Relaxed structures: MgV2O4

In MgV2O4, one V atom in 8 was replaced by Ni or Cd. All runs used one cell of 28 atoms, in which the atoms and the lattice relaxed.

Ni substituting for V in MgV2O4 (I41/amd), 1 in 8, spin-polarized, relaxed in r2SCAN:
{"group": "P2/m", "cell": {"a": 5.901, "b": 5.875, "c": 8.488, "beta": 90.32}, "sites": [["Mg", "2m", 0.2532, 0, 0.6247], ["Mg", "2n", 0.2508, 0.5, 0.877], ["Ni", "1d", 0.5, 0, 0], ["O", "2m", 0.0136, 0, 0.2412], ["O", "2m", 0.4718, 0, 0.2463], ["O", "2n", 0.0219, 0.5, 0.2578], ["O", "2n", 0.4828, 0.5, 0.263], ["O", "4o", 0.2415, 0.2337, 0.014], ["O", "4o", 0.2474, 0.2689, 0.4885], ["V", "1a", 0, 0, 0], ["V", "1f", 0, 0.5, 0.5], ["V", "1h", 0.5, 0.5, 0.5], ["V", "4o", 0.2475, 0.2479, 0.2482]]}

Ni substituting for V in MgV2O4 (I41/amd), 1 in 8, spin-polarized, relaxed in PBEsol:
{"group": "P2/m", "cell": {"a": 5.868, "b": 5.814, "c": 8.422, "beta": 91.08}, "sites": [["Mg", "2m", 0.2567, 0, 0.6306], ["Mg", "2n", 0.257, 0.5, 0.8809], ["Ni", "1d", 0.5, 0, 0], ["O", "2m", 0.0176, 0, 0.2418], ["O", "2m", 0.4608, 0, 0.2447], ["O", "2n", 0.007, 0.5, 0.2609], ["O", "2n", 0.4832, 0.5, 0.2601], ["O", "4o", 0.24, 0.2343, 0.0176], ["O", "4o", 0.2498, 0.2688, 0.4917], ["V", "1a", 0, 0, 0], ["V", "1f", 0, 0.5, 0.5], ["V", "1h", 0.5, 0.5, 0.5], ["V", "4o", 0.2437, 0.2591, 0.2523]]}

Cd substituting for V in MgV2O4 (I41/amd), 1 in 8, spin-polarized, relaxed in r2SCAN:
{"group": "P2/m", "cell": {"a": 6.016, "b": 5.915, "c": 8.546, "beta": 91.45}, "sites": [["Cd", "1d", 0.5, 0, 0], ["Mg", "2m", 0.2539, 0, 0.62], ["Mg", "2n", 0.2508, 0.5, 0.8753], ["O", "2m", 0.0044, 0, 0.2421], ["O", "2m", 0.4539, 0, 0.2692], ["O", "2n", 0.0179, 0.5, 0.2619], ["O", "2n", 0.4825, 0.5, 0.2636], ["O", "4o", 0.226, 0.246, 0.022], ["O", "4o", 0.2441, 0.2732, 0.4889], ["V", "1a", 0, 0, 0], ["V", "1f", 0, 0.5, 0.5], ["V", "1h", 0.5, 0.5, 0.5], ["V", "4o", 0.2395, 0.2518, 0.2527]]}

Cd substituting for V in MgV2O4 (I41/amd), 1 in 8, spin-polarized, relaxed in PBEsol:
{"group": "P2/m", "cell": {"a": 5.974, "b": 5.836, "c": 8.5, "beta": 91.83}, "sites": [["Cd", "1d", 0.5, 0, 0], ["Mg", "2m", 0.2565, 0, 0.6272], ["Mg", "2n", 0.2539, 0.5, 0.8802], ["O", "2m", 0.0127, 0, 0.243], ["O", "2m", 0.4487, 0, 0.2661], ["O", "2n", 0.0056, 0.5, 0.2639], ["O", "2n", 0.4814, 0.5, 0.2596], ["O", "4o", 0.2225, 0.2461, 0.0251], ["O", "4o", 0.2473, 0.2725, 0.4946], ["V", "1a", 0, 0, 0], ["V", "1f", 0, 0.5, 0.5], ["V", "1h", 0.5, 0.5, 0.5], ["V", "4o", 0.239, 0.263, 0.2597]]}
